Tetragonal CaTb2FeO5 from first principles

The starting structure is that of BaLa2ZnO5 (I4/mcm), with La replaced by Tb, Zn replaced by Fe, and Ba replaced by Ca.

Method
VASP relaxed the atoms and the lattice in PBE+U, with PBE PAW potentials (O, Ca_pv, Fe_pv, Tb_3), a 520 eV cutoff, Gaussian smearing of 0.05 eV, U = 5.3 eV on Fe d and 5×5×5 k-points along the computed cell's own vectors. r2SCAN was run once at that geometry, with no U, from the same starting spins. The spins are collinear and spin–orbit coupling is left out, so no moment has an orbital part. An atom's moment is the part within a sphere round it, so the atoms' moments needn't add up to the cell's. In a test, such moments on V to Ni lay typically 0.2 to 0.4 μB from measured ordered moments. In a test, a search of spin orders like the one below ended with antiparallel spins for three in four known antiferromagnets, and with parallel ones for seven in eight ferromagnets.

Computing times, on virtual CPUs of a shared server
Method | k-points | Work | Runs | Total CPU time
PBE+U (VASP) | 5×5×5 | 1 cell of 18 atoms, relaxed | 7 | 2.1 h
r2SCAN (VASP) | 5×5×5 | 1 cell of 18 atoms, fixed geometry | 1 | 62 min
A total includes any relaxation, mostly from another method's geometry, and further runs for band edges, spin states, other properties or references, whose cells and meshes can differ.

A machine-learned potential finds that the relaxed structure, once disturbed, distorts and gains about 72 meV per atom or more. The 4f electrons of Tb are frozen in the core, as in Tb³⁺, so no computed moment includes theirs. By Hund's rules the free ion has 9 μB, from spin and orbit together, and a crystal's field can lower that. The PBE+U formation energy is against the pure elements, each relaxed by the same method but with no U on Fe. It includes the fitted corrections of Wang et al. (2021) that the Materials Project uses: −0.687 eV for each O and −2.256 eV for each Fe. In a test on known compounds, such values lay typically 0.05 eV per atom from measured enthalpies, and over 0.18 in one case of ten. It doesn't show whether the crystal is stable against other compounds.

Structure
The crystal is tetragonal (I4/mcm). Its 18-atom cell in JSON:
{"lattice_angstrom": [[-3.2439, 3.2439, 5.709], [3.2439, -3.2439, 5.709], [3.2439, 3.2439, -5.709]], "species": ["O", "O", "O", "O", "O", "O", "O", "O", "O", "O", "Ca", "Ca", "Fe", "Fe", "Tb", "Tb", "Tb", "Tb"], "fractional": [[0.2864, 0.7864, 0.8092], [0.0228, 0.5228, 0.8092], [0.7136, 0.2136, 0.1908], [0.2136, 0.0228, 0.5], [0.5228, 0.7136, 0.5], [0.7864, 0.9772, 0.5], [0.4772, 0.2864, 0.5], [0.9772, 0.4772, 0.1908], [0.0, 0.0, 0.0], [0.5, 0.5, 0.0], [0.75, 0.75, 0.0], [0.25, 0.25, 0.0], [0.25, 0.75, 0.5], [0.75, 0.25, 0.5], [0.3269, 0.8269, 0.1538], [0.8269, 0.6731, 0.5], [0.1731, 0.3269, 0.5], [0.6731, 0.1731, 0.8462]]}

Spin moments in μB, without the 4f electrons of Tb, in the same order of atoms:
PBE+U: 0.04 −0.04 −0.04 0.04 0.04 −0.04 −0.04 0.04 0.00 0.00 0.00 0.00 3.63 −3.63 0.00 0.00 0.00 0.00
r2SCAN: 0.08 −0.08 −0.08 0.08 0.08 −0.08 −0.08 0.08 0.00 0.00 0.00 0.00 3.45 −3.45 0.00 0.00 0.00 0.00

Results
Net spin moment of the 18-atom cell, without the 4f electrons of Tb: PBE+U gives 0.00 μB, r2SCAN gives 0.00 μB
Formation energy: PBE+U gives −3.086 eV/atom
Volume: PBE+U gives 13.35 Å³ per atom

In PBE+U the state given has antiparallel spins that cancel, and a gap at the computed k-points. Its spins started with sizes of 5 μB on Fe. The crystal was first relaxed from a start with parallel spins, and one other pattern of signs was then tried at that geometry. That lay 2 meV per atom of Fe below the first state, so it was relaxed in its turn and is the one given. The first had parallel spins, with a net moment of 8.00 μB for this cell. So small a difference leaves the true order open. The relaxation kept the symmetry of the atoms and their starting spins. Any distortions of under 0.02 Å were then averaged out.